Relaxed structures: Cd2GeAs4

In Cd2GeAs4, one As atom in 16 (4-fold site) was replaced by Li or Mn. All runs used one cell of 28 atoms, in which the atoms and the lattice relaxed.

Li substituting for As (4-fold site) in Cd2GeAs4 (Pnma), 1 in 16, relaxed in r2SCAN:
28
Lattice="7.2236 0.0439 -0.021 0.0465 7.5547 -0.0272 -0.0374 -0.0444 12.5584" pbc="T T T"
As 6.493 5.705 0.549
As 4.299 2.025 0.895
Ge 4.135 5.778 1.011
Cd 0.534 3.573 1.608
Cd 0.496 0.117 1.776
As 3.164 0.242 2.133
As 3.164 3.809 2.132
As 6.847 3.688 4.144
As 6.806 0.17 4.311
Cd 4.154 0.4 4.611
Cd 4.194 3.676 4.565
Ge 0.497 5.613 5.356
As 0.605 1.944 5.627
As 2.921 5.86 5.638
As 4.035 2.018 6.813
Cd 4.388 4.699 7.568
As 6.99 5.193 7.612
Ge 6.332 1.862 7.661
Cd 2.77 7.474 7.889
Li 1.761 3.347 8.112
As 0.201 7.324 8.535
Cd 6.255 3.135 10.137
As 3.634 3.896 10.164
As 3.931 7.492 10.313
Cd 6.585 7.193 10.996
Ge 2.85 1.893 11.434
As 2.726 5.741 11.514
As 0.49 1.89 12.039

Li substituting for As (4-fold site) in Cd2GeAs4 (Pnma), 1 in 16, relaxed in PBEsol:
28
Lattice="7.1256 0.0471 -0.0038 0.0495 7.4925 -0.0578 -0.0071 -0.0955 12.4521" pbc="T T T"
As 6.449 5.594 0.499
As 4.31 2.005 0.854
Ge 4.091 5.726 0.989
Cd 0.543 3.474 1.618
Cd 0.485 0.106 1.736
As 3.13 0.267 2.113
As 3.139 3.752 2.111
As 6.752 3.609 4.111
As 6.72 0.178 4.275
Cd 4.128 3.596 4.538
Cd 4.098 0.454 4.57
Ge 0.49 5.549 5.274
As 2.916 5.819 5.506
As 0.663 1.912 5.593
As 3.954 2 6.794
Cd 4.311 4.684 7.49
Ge 6.26 1.872 7.633
As 6.914 5.086 7.554
Cd 2.767 7.345 7.787
Li 1.745 3.233 8.087
As 0.226 7.242 8.433
Cd 6.205 3.182 10.11
As 3.596 3.839 10.053
As 3.926 7.338 10.187
Cd 6.538 7.074 10.888
Ge 2.851 1.816 11.313
As 2.658 5.652 11.421
As 0.487 1.811 11.93

Mn substituting for As (4-fold site) in Cd2GeAs4 (Pnma), 1 in 16, spin-polarized, relaxed in r2SCAN:
28
Lattice="7.0626 -0.1556 0.3203 -0.1559 7.4225 -0.064 0.5583 -0.0964 12.9543" pbc="T T T"
As 6.464 5.377 0.597
As 4.439 1.625 1.329
Ge 4.13 5.371 1.252
Cd 0.598 3.509 1.62
Cd 0.742 0.068 1.664
As 3.197 3.417 2.417
As 3.129 7.268 2.455
As 6.726 0.06 4.42
As 6.587 3.567 4.406
Cd 3.927 3.321 5.023
Cd 4.119 -0.013 5.136
As 0.822 2.019 5.259
Ge 0.287 5.703 5.312
As 2.556 5.318 6.161
As 4.337 1.789 7.244
As 5.985 5.667 7.702
Ge 6.734 2.051 7.807
Mn 0.857 4.474 8.048
Cd 3.071 7.026 8.327
As 0.511 0.056 8.544
Cd 3.095 3.317 9.052
As 4.238 6.961 10.81
Cd 0.719 3.86 10.88
As 4.827 3.422 11.024
Cd 6.889 7.005 11.405
Ge 3.733 1.518 12.148
As 3.39 5.088 12.119
As 1.339 1.701 12.466

Mn substituting for As (4-fold site) in Cd2GeAs4 (Pnma), 1 in 16, spin-polarized, relaxed in PBEsol:
28
Lattice="6.9201 -0.2072 0.3148 -0.2094 7.3143 -0.0628 0.5409 -0.0978 12.8818" pbc="T T T"
As 6.335 5.225 0.625
As 4.395 1.616 1.321
Ge 3.993 5.291 1.276
Cd 0.5 3.35 1.592
Cd 0.704 0.13 1.656
As 3.066 3.331 2.419
As 3 7.189 2.47
As 6.559 0.032 4.406
As 6.369 3.384 4.356
Cd 3.733 3.113 5.007
Cd 3.99 0.004 5.146
As 0.841 2.007 5.262
Ge 0.189 5.581 5.25
As 2.464 5.185 6.088
As 4.254 1.733 7.293
As 5.728 5.453 7.639
Ge 6.668 2.101 7.837
Mn 0.87 4.628 8.004
Cd 3.017 6.817 8.315
As 0.52 -0.009 8.475
Cd 2.992 3.348 8.963
Cd 0.64 3.828 10.721
As 4.135 6.795 10.761
As 4.717 3.389 10.934
Cd 6.766 6.708 11.304
Ge 3.674 1.474 12.057
As 3.218 4.966 12.081
As 1.265 1.668 12.298
